Computed properties of Ta8Mo (I4/mmm)

The starting structure is a calculated one from the Alexandria database (agm003300231).

We optimised the atoms and lattice with plane-wave r2SCAN in our DFT code, keeping the symmetry. We then ran the hybrid HSE06 (our DFT code) on the result. For comparison we relaxed it with PBEsol (our DFT code) and the machine-learned potential PET-MAD-S 1.6.

Computing times, on virtual CPUs of a shared AMD EPYC server
Method | k-points | One run
r2SCAN (our DFT code) | 9×9×9 | 1.8 min on 1 CPU
r2SCAN (VASP) | 9×9×9 | not given
PBEsol (our DFT code) | 9×9×9 | 66 s on 1 CPU
r2SCAN+rVV10+SOC (our DFT code) | 9×9×9 | 2.5 min on 2 CPUs
HSE06 (our DFT code) | 9×9×9 | 86 s on 16 CPUs
PET-MAD-S 1.6 | n/a | under 1 s on 1 CPU
One run is the wall time to compute the 9-atom cell from scratch, at fixed geometry with those k-points, plus any analysis of its bands, orbitals and charges, which differs between methods.

HSE06 tends to make a metal's bands too wide and its moments too large, so a GGA is often nearer to measurement. The density of states is a broadened average over interpolated bands, and can be 20% or more from the value at the Fermi level itself.

Property | r2SCAN | HSE06 | PBEsol | PET-MAD-S 1.6
Formation energy (eV/atom) | −0.036 | n/a | −0.036 | −0.049
Volume per atom (Å³) | 17.74 | n/a | 17.35 | 17.86
Bulk modulus (GPa) | n/a | n/a | 216 | 145
Density of states at E_F (states/eV per atom) | 1.16 | 0.98 | 1.16 | n/a
Shear modulus (GPa) | n/a | n/a | 75 | 49
Debye temperature from elasticity (K) | n/a | n/a | 276 | 224
Highest phonon at Γ (cm⁻¹) | n/a | n/a | 185 | 178

It has no band gap in r2SCAN, and the states at the Fermi level are mainly Ta d. It has none in HSE06 either.

At 0 K, PBEsol finds no imaginary vibration at the zone centre.

The crystal is tetragonal (I4/mmm). Its primitive cell in extended XYZ format, in Å:
9
Lattice="0 0 -3.2772 4.9353 -4.9353 -1.6386 -4.9353 -4.9353 1.6386" pbc="T T T"
Mo 0 0 0
Ta -1.605 -1.605 -1.639
Ta -3.33 -3.33 0
Ta 1.605 -1.605 -1.639
Ta 3.33 -3.33 -3.277
Ta -1.63 -4.935 -1.639
Ta 1.63 -4.935 -1.639
Ta 0 -6.565 0
Ta 0 -3.306 0